Crystal record: Y2Al3SnSi (Cm)

The starting structure is that of Tb2Al3Si2 (C2/m), with half of the Si replaced by Sn and Tb replaced by Y in one ordered arrangement.

PBEsol: plane-wave DFT, gave the structure
PET-OMAD-S: machine-learned potential, relaxed for itself

Computing times, on virtual CPUs of a shared Intel Xeon (Granite Rapids) server
Method | k-points | One run
PBEsol | 11×11×6 | 2.7 min on 2 CPUs
r2SCAN | 11×11×6 | 4.2 min on 1 CPU
PET-OMAD-S | n/a | under 1 s on 1 CPU
One run is the wall time to compute the 7-atom cell from scratch, at fixed geometry with those k-points, plus any analysis of its bands, orbitals and charges, which differs between methods.

The density of states is a broadened average over interpolated bands, and can be 20% or more from the value at the Fermi level itself.

Property | Method and value
Formation energy (eV/atom) | PBEsol gives −0.508, PET-OMAD-S gives −0.496
Volume per atom (Å³) | PBEsol gives 20.42, PET-OMAD-S gives 20.50
Bulk modulus (GPa) | PBEsol gives 81, PET-OMAD-S gives 76
Density of states at E_F (states/eV per atom) | PBEsol gives 0.30
Shear modulus (GPa) | PBEsol gives 55, PET-OMAD-S gives 47
Highest phonon at Γ (cm⁻¹) | PBEsol gives 328, PET-OMAD-S gives 325

It has no band gap in PBEsol.

At 0 K, PBEsol finds no imaginary vibration at the zone centre.

data_Y2Al3SnSi
_symmetry_space_group_name_H-M 'Cm'
_symmetry_Int_Tables_number 8
_cell_length_a 10.392
_cell_length_b 4.107
_cell_length_c 6.797
_cell_angle_alpha 90
_cell_angle_beta 99.8
_cell_angle_gamma 90
loop_
_atom_site_label
_atom_site_fract_x
_atom_site_fract_y
_atom_site_fract_z
Al1 0.2959 0 0.1098
Al2 0.0104 0 0.9967
Al3 0.6942 0 0.8631
Si1 0.103 0 0.6482
Y1 0.6126 0 0.3181
Y2 0.3855 0 0.6993
Sn1 0.8983 0 0.3647